Computed properties of BaCuPS4 (I-4)

The starting structure is a calculated one from the Alexandria database (agm005053403).

How was it computed?
r2SCAN: meta-GGA DFT (VASP), gave the structure
HSE06: hybrid DFT (VASP), relaxed for itself
PBEsol: plane-wave DFT (GPAW), relaxed for itself

Computing times, on virtual CPUs of a shared Intel Xeon server
Method | k-points | One run
r2SCAN (VASP) | 5×5×5 | not given
r2SCAN (GPAW) | 5×5×5 | 5 min on 4 CPUs
PBEsol (GPAW) | 5×5×5 | 3 min on 2 CPUs
LAK (VASP) | 5×5×5 | not given
TASK (GPAW) | 5×5×5 | 7.4 min on 2 CPUs
r2SCAN0 (VASP) | 3×3×3 | not given
HSE06 (VASP) | 3×3×3 | not given
One run is the wall time to compute the 7-atom cell from scratch, at fixed geometry with those k-points, plus any analysis of its bands, orbitals and charges, which differs between methods. Semilocal runs correct the energies, forces and stresses of r2SCAN0 (VASP) and HSE06 (VASP) for a coarse k-mesh, and a single run's time leaves them out.

The formation energy's elemental references include orthorhombic P and the S8 molecule. The HSE06 k-mesh is coarse, which can put its gap about 0.05 eV off.

Where are the atoms?
The crystal is tetragonal (I-4). Its primitive cell in fractional coordinates:
a, b, c = 6.233, 6.233, 6.233 Å; α, β, γ = 113.84°, 113.84°, 101.05°
P 0.25 0.75 0.5
S 0.8963 0.4944 0.1328
S 0.2365 0.1037 0.5982
S 0.3617 0.7635 0.8672
S 0.5056 0.6383 0.4018
Cu 0.5 0.5 0
Ba 0 0 0

What does the calculation predict?
Band gap (eV): r2SCAN gives 2.40, HSE06 gives 3.45, PBEsol gives 1.94
Formation energy (eV/atom): r2SCAN gives −0.983, HSE06 gives −0.943, PBEsol gives −0.850
Volume per atom (Å³): r2SCAN gives 26.21, HSE06 gives 26.84, PBEsol gives 25.38
Bulk modulus (GPa): r2SCAN gives 35, PBEsol gives 36
Harmonic-mean electron mass (m_e): r2SCAN gives 1.544, HSE06 gives 1.668, PBEsol gives 1.419

In r2SCAN the gap is nearly direct; the valence edge is mainly Cu d and S p; the conduction edge is mainly S p and P s. r2SCAN0 typically makes a semiconductor's gap 0.7 eV too wide. The hybrid r2SCAN0 in the program VASP disagrees on the band gap, giving 4.35 eV.

What is known of its stability?
At 0 K, PBEsol finds no imaginary vibration at the zone centre, though the machine-learned potential SevenNet-l3i5 finds a vibration that is very soft or unstable.